Relaxed structures: WMo2SnS8

One point defect at a time was put into WMo2SnS8: S vacancy (site 1 of 4); S vacancy (site 3 of 4); S-on-Mo antisite. The perfect cell has 48 atoms. Its lattice was held, and the atoms relaxed.

WMo2SnS8 (P-6m2), relaxed in r2SCAN+D3(BJ) (our DFT code):
{"group": "P-6m2", "cell": {"a": 3.271, "c": 24.579}, "sites": [["Mo", "2g", 0, 0, 0.2489], ["S", "2g", 0, 0, 0.0621], ["S", "2g", 0, 0, 0.4331], ["S", "2h", "1/3", "2/3", 0.1869], ["S", "2h", "1/3", "2/3", 0.3108], ["Sn", "1d", "1/3", "2/3", 0.5], ["W", "1c", "1/3", "2/3", 0]]}

WMo2SnS8 (P-6m2), relaxed in rVV10 (our DFT code):
{"group": "P-6m2", "cell": {"a": 3.323, "c": 24.634}, "sites": [["Mo", "2g", 0, 0, 0.2489], ["S", "2g", 0, 0, 0.0628], ["S", "2g", 0, 0, 0.4318], ["S", "2i", "2/3", "1/3", 0.1863], ["S", "2i", "2/3", "1/3", 0.3116], ["Sn", "1f", "2/3", "1/3", 0.5], ["W", "1e", "2/3", "1/3", 0]]}

A neutral S vacancy (site 1 of 4) in WMo2SnS8 (P-6m2), 48-atom cell, relaxed in r2SCAN+D3(BJ) (our DFT code):
{"group": "P3m1", "cell": {"a": 6.542, "c": 24.579}, "sites": [["Mo", "1a", 0, 0, 0.2487], ["Mo", "1a", 0, 0, 0.7516], ["Mo", "3d", 0, 0.5, 0.2487], ["Mo", "3d", 0.5, 0, 0.7518], ["S", "1a", 0, 0, 0.0607], ["S", "1a", 0, 0, 0.4333], ["S", "1a", 0, 0, 0.5671], ["S", "1c", "2/3", "1/3", 0.1867], ["S", "1c", "2/3", "1/3", 0.3106], ["S", "1c", "2/3", "1/3", 0.6898], ["S", "1c", "2/3", "1/3", 0.8137], ["S", "3d", 0, 0.5, 0.4333], ["S", "3d", 0.0056, 0.5028, 0.0614], ["S", "3d", 0.1664, 0.3328, 0.8137], ["S", "3d", 0.1666, 0.3332, 0.1867], ["S", "3d", 0.1667, 0.3334, 0.3106], ["S", "3d", 0.1668, 0.3335, 0.6898], ["S", "3d", 0.5, 0, 0.5671], ["S", "3d", 0.5012, 0.0025, 0.9377], ["Sn", "1c", "2/3", "1/3", 0.5002], ["Sn", "3d", 0.1667, 0.3333, 0.5002], ["W", "1c", "2/3", "1/3", 0.9997], ["W", "3d", 0.1642, 0.3283, 0.9993]]}

A neutral S vacancy (site 1 of 4) in WMo2SnS8 (P-6m2), 48-atom cell, relaxed in rVV10 (our DFT code):
{"group": "P3m1", "cell": {"a": 6.647, "c": 24.634}, "sites": [["Mo", "1a", 0, 0, 0.2486], ["Mo", "1a", 0, 0, 0.7518], ["Mo", "3d", 0, 0.5, 0.2485], ["Mo", "3d", 0.5, 0, 0.7519], ["S", "1a", 0, 0, 0.0613], ["S", "1a", 0, 0, 0.432], ["S", "1a", 0, 0, 0.5685], ["S", "1c", "2/3", "1/3", 0.1859], ["S", "1c", "2/3", "1/3", 0.3112], ["S", "1c", "2/3", "1/3", 0.6892], ["S", "1c", "2/3", "1/3", 0.8145], ["S", "3d", 0, 0.5, 0.432], ["S", "3d", 0.0055, 0.5027, 0.062], ["S", "3d", 0.1664, 0.3328, 0.8145], ["S", "3d", 0.1666, 0.3332, 0.1859], ["S", "3d", 0.1667, 0.3334, 0.3112], ["S", "3d", 0.1667, 0.3335, 0.6892], ["S", "3d", 0.5, 0.0001, 0.5684], ["S", "3d", 0.5012, 0.0024, 0.9369], ["Sn", "1c", "2/3", "1/3", 0.5002], ["Sn", "3d", 0.1667, 0.3333, 0.5002], ["W", "1c", "2/3", "1/3", 0.9997], ["W", "3d", 0.1641, 0.3281, 0.9992]]}

A neutral S vacancy (site 3 of 4) in WMo2SnS8 (P-6m2), 48-atom cell, relaxed in r2SCAN+D3(BJ) (our DFT code):
{"group": "P3m1", "cell": {"a": 6.542, "c": 24.579}, "sites": [["Mo", "1b", "1/3", "2/3", 0.2486], ["Mo", "1b", "1/3", "2/3", 0.7512], ["Mo", "3d", 0.3333, 0.1667, 0.2486], ["Mo", "3d", 0.3337, 0.1668, 0.7518], ["S", "1a", 0, 0, 0.1867], ["S", "1a", 0, 0, 0.3106], ["S", "1a", 0, 0, 0.6925], ["S", "1b", "1/3", "2/3", 0.0614], ["S", "1b", "1/3", "2/3", 0.4335], ["S", "1b", "1/3", "2/3", 0.5673], ["S", "1b", "1/3", "2/3", 0.9371], ["S", "3d", 0, 0.5, 0.3106], ["S", "3d", 0, 0.5, 0.1867], ["S", "3d", 0.0028, 0.5014, 0.8131], ["S", "3d", 0.333, 0.1665, 0.9371], ["S", "3d", 0.3331, 0.1666, 0.5673], ["S", "3d", 0.3334, 0.1667, 0.4334], ["S", "3d", 0.3334, 0.1667, 0.0614], ["S", "3d", 0.5029, 0.0058, 0.6895], ["Sn", "1a", 0, 0, 0.5004], ["Sn", "3d", 0.5, 0.0001, 0.5004], ["W", "1a", 0, 0, 0.9993], ["W", "3d", 0.0001, 0.5, 0.9992]]}

A neutral S vacancy (site 3 of 4) in WMo2SnS8 (P-6m2), 48-atom cell, relaxed in rVV10 (our DFT code):
{"group": "P3m1", "cell": {"a": 6.647, "c": 24.634}, "sites": [["Mo", "1b", "1/3", "2/3", 0.2487], ["Mo", "1b", "1/3", "2/3", 0.7512], ["Mo", "3d", 0.3333, 0.1667, 0.2487], ["Mo", "3d", 0.3343, 0.1671, 0.7518], ["S", "1a", 0, 0, 0.186], ["S", "1a", 0, 0, 0.3114], ["S", "1a", 0, 0, 0.692], ["S", "1b", "1/3", "2/3", 0.062], ["S", "1b", "1/3", "2/3", 0.4324], ["S", "1b", "1/3", "2/3", 0.5689], ["S", "1b", "1/3", "2/3", 0.9363], ["S", "3d", 0, 0.5, 0.186], ["S", "3d", 0, 0.5, 0.3114], ["S", "3d", 0.0027, 0.5013, 0.8137], ["S", "3d", 0.3328, 0.1664, 0.5688], ["S", "3d", 0.3331, 0.1665, 0.9363], ["S", "3d", 0.3334, 0.1667, 0.062], ["S", "3d", 0.3336, 0.1668, 0.4322], ["S", "3d", 0.5027, 0.0054, 0.6887], ["Sn", "1a", 0, 0, 0.5003], ["Sn", "3d", 0.5, 0, 0.5006], ["W", "1a", 0, 0, 0.9992], ["W", "3d", 0, 0.5, 0.9991]]}

A neutral S vacancy (site 3 of 4) in WMo2SnS8 (P-6m2), 48-atom cell, relaxed in optB88-vdW (CP2K):
{"group": "P3m1", "cell": {"a": 6.633, "c": 24.688}, "sites": [["Mo", "1b", "1/3", "2/3", 0.249], ["Mo", "1b", "1/3", "2/3", 0.7507], ["Mo", "3d", 0.3332, 0.1666, 0.7513], ["Mo", "3d", 0.3333, 0.1667, 0.249], ["S", "1a", 0, 0, 0.1864], ["S", "1a", 0, 0, 0.3116], ["S", "1a", 0, 0, 0.6911], ["S", "1b", "1/3", "2/3", 0.0617], ["S", "1b", "1/3", "2/3", 0.4323], ["S", "1b", "1/3", "2/3", 0.5691], ["S", "1b", "1/3", "2/3", 0.9371], ["S", "3d", 0, 0.5, 0.3116], ["S", "3d", 0, 0.5, 0.1864], ["S", "3d", 0.0026, 0.5013, 0.8132], ["S", "3d", 0.3327, 0.1663, 0.5688], ["S", "3d", 0.3331, 0.1665, 0.9371], ["S", "3d", 0.3334, 0.1667, 0.0617], ["S", "3d", 0.3336, 0.1668, 0.432], ["S", "3d", 0.5027, 0.0053, 0.6883], ["Sn", "1a", 0, 0, 0.5001], ["Sn", "3d", 0, 0.5, 0.5006], ["W", "1a", 0, 0, 0.9994], ["W", "3d", 0.0001, 0.5, 0.9994]]}

A neutral S-on-Mo antisite in WMo2SnS8 (P-6m2), 48-atom cell, relaxed in r2SCAN+D3(BJ) (our DFT code):
{"group": "P3m1", "cell": {"a": 6.542, "c": 24.579}, "sites": [["Mo", "1a", 0, 0, 0.2485], ["Mo", "3d", 0.007, 0.5035, 0.7573], ["Mo", "3d", 0.5, 0, 0.2486], ["S", "1a", 0, 0, 0.0619], ["S", "1a", 0, 0, 0.4336], ["S", "1a", 0, 0, 0.5674], ["S", "1a", 0, 0, 0.722], ["S", "1a", 0, 0, 0.9378], ["S", "1c", "2/3", "1/3", 0.1866], ["S", "1c", "2/3", "1/3", 0.3105], ["S", "1c", "2/3", "1/3", 0.6967], ["S", "1c", "2/3", "1/3", 0.8175], ["S", "3d", 0.0007, 0.5004, 0.9376], ["S", "3d", 0.0019, 0.5009, 0.4325], ["S", "3d", 0.1666, 0.3332, 0.3105], ["S", "3d", 0.1667, 0.3334, 0.1866], ["S", "3d", 0.1691, 0.3381, 0.8159], ["S", "3d", 0.1739, 0.3478, 0.6893], ["S", "3d", 0.5001, 0.0003, 0.0618], ["S", "3d", 0.501, 0.0021, 0.5665], ["Sn", "1c", "2/3", "1/3", 0.4983], ["Sn", "3d", 0.1668, 0.3336, 0.5001], ["W", "1c", "2/3", "1/3", 0.9996], ["W", "3d", 0.1666, 0.3333, 0.9998]]}

A neutral S-on-Mo antisite in WMo2SnS8 (P-6m2), 48-atom cell, relaxed in rVV10 (our DFT code):
{"group": "P3m1", "cell": {"a": 6.647, "c": 24.634}, "sites": [["Mo", "1a", 0, 0, 0.2485], ["Mo", "3d", 0.0082, 0.5041, 0.7574], ["Mo", "3d", 0.5, 0, 0.2487], ["S", "1a", 0, 0, 0.0633], ["S", "1a", 0, 0, 0.4336], ["S", "1a", 0, 0, 0.5702], ["S", "1a", 0, 0, 0.7183], ["S", "1a", 0, 0, 0.9377], ["S", "1c", "2/3", "1/3", 0.1861], ["S", "1c", "2/3", "1/3", 0.3114], ["S", "1c", "2/3", "1/3", 0.6962], ["S", "1c", "2/3", "1/3", 0.8182], ["S", "3d", 0.0006, 0.5003, 0.9376], ["S", "3d", 0.0068, 0.5034, 0.4302], ["S", "3d", 0.1665, 0.3329, 0.3113], ["S", "3d", 0.1668, 0.3335, 0.186], ["S", "3d", 0.1693, 0.3385, 0.8167], ["S", "3d", 0.1775, 0.355, 0.6878], ["S", "3d", 0.5001, 0.0002, 0.0632], ["S", "3d", 0.5036, 0.0072, 0.5669], ["Sn", "1c", "2/3", "1/3", 0.4944], ["Sn", "3d", 0.1668, 0.3336, 0.5009], ["W", "1c", "2/3", "1/3", 0.0003], ["W", "3d", 0.1666, 0.3333, 0.0004]]}
